Relaxed structures: Cr6CdGe

One point defect at a time was put into Cr6CdGe: Ge vacancy; Ge-on-Cd antisite. The perfect cell has 32 atoms. Its lattice was held, and the atoms relaxed.

A neutral Ge vacancy in Cr6CdGe (Pm-3), 32-atom cell, relaxed in PBEsol (VASP):
{"group": "Im-3", "cell": {"a": 9.262}, "sites": [["Cd", "8c", 0.25, 0.25, 0.25], ["Cr", "24g", 0, 0.2395, 0.1102], ["Cr", "24g", 0, 0.2499, 0.3873], ["Ge", "6b", 0, 0, 0.5]]}

A neutral Ge-on-Cd antisite in Cr6CdGe (Pm-3), 32-atom cell, relaxed in PBEsol (VASP):
{"group": "Im-3", "cell": {"a": 9.262}, "sites": [["Cd", "6b", 0, 0, 0.5], ["Cr", "24g", 0, 0.1327, 0.2436], ["Cr", "24g", 0, 0.3628, 0.2495], ["Ge", "2a", 0, 0, 0], ["Ge", "8c", 0.25, 0.25, 0.25]]}
